Crystal record: Co2NiAg (P3m1)

The starting structure is that of Co (P6_3/mmc), with 1/4 of the Co replaced by Ni and 1/4 of the Co replaced by Ag in one ordered arrangement.

How was it computed?
The geometry is from PBEsol (VASP, 500 eV cutoff) under symmetry constraints. Values from the machine-learned potential PET-OMat-S follow a separate relaxation.

Computing times, on virtual CPUs of a shared server
Method | k-points | One run
PBEsol (VASP) | 17×17×2 | 4.3 min on 4 CPUs
PET-OMat-S | n/a | under 1 s on 1 CPU
One run is the wall time to compute the 8-atom cell from scratch, at fixed geometry with those k-points, plus any analysis of its bands, orbitals and charges, which differs between methods.

The density of states is a broadened average over interpolated bands, and can be 20% or more from the value at the Fermi level itself. The spins were started parallel, and another order may lie lower.

What does the calculation predict?
Formation energy (eV/atom): PBEsol gives 0.270, PET-OMat-S gives 0.260
Bulk modulus (GPa): PET-OMat-S gives 155
Density of states within 0.4 eV of E_F (states/eV per atom): PBEsol gives 1.08

PBEsol in the program Quantum ESPRESSO has no result, as it failed a test of convergence.

What is known of its stability?
At 0 K, PET-OMat-S finds no imaginary vibration at the zone centre. In PBEsol it is unstable against its elements.

Where are the atoms?
The crystal is trigonal (P3m1). Its primitive cell in POSCAR format:
Co2NiAg
1.0
2.5758 0 0
-1.2879 2.2307 0
0 0 16.8392
Co Ni Ag
4 2 2
Direct
0.6667 0.3333 0.1878
0.6667 0.3333 0.4606
0.3333 0.6667 0.5713
0.6667 0.3333 0.9152
0.6667 0.3333 0.6862
0.3333 0.6667 0.8032
0.3333 0.6667 0.0521
0.3333 0.6667 0.3236